Relaxed structures: PdCoO2

A uniaxial stress strained PdCoO2 along [1-100]. Positive strain is tensile. Indices refer to the conventional cell of the ordered crystal (R-3m). The atoms and the rest of the lattice relaxed, so that the only stress is the imposed one.

PdCoO2 (R-3m), -1.5% uniaxial strain along [1-100], relaxed in PBEsol (VASP):
{"group": "C2/m", "cell": {"a": 4.8, "b": 2.829, "c": 6.103, "beta": 105.09}, "sites": [["Co", "2d", 0, 0.5, 0.5], ["O", "4i", 0.1107, 0, 0.3367], ["Pd", "2a", 0, 0, 0]]}

PdCoO2 (R-3m), -3% uniaxial strain along [1-100], relaxed in PBEsol (VASP):
{"group": "C2/m", "cell": {"a": 4.727, "b": 2.845, "c": 6.108, "beta": 104.7}, "sites": [["Co", "2d", 0, 0.5, 0.5], ["O", "4i", 0.1087, 0, 0.336], ["Pd", "2a", 0, 0, 0]]}

PdCoO2 (R-3m), -4.5% uniaxial strain along [1-100], relaxed in PBEsol (VASP):
{"group": "C2/m", "cell": {"a": 4.654, "b": 2.863, "c": 6.112, "beta": 104.28}, "sites": [["Co", "2d", 0, 0.5, 0.5], ["O", "4i", 0.1067, 0, 0.3352], ["Pd", "2a", 0, 0, 0]]}

PdCoO2 (R-3m), -4.5% uniaxial strain along [1-100], other dimensions held, relaxed in PBEsol (VASP):
{"group": "C2/m", "cell": {"a": 4.654, "b": 2.814, "c": 6.079, "beta": 104.78}, "sites": [["Co", "2d", 0, 0.5, 0.5], ["O", "4i", 0.1066, 0, 0.3345], ["Pd", "2a", 0, 0, 0]]}
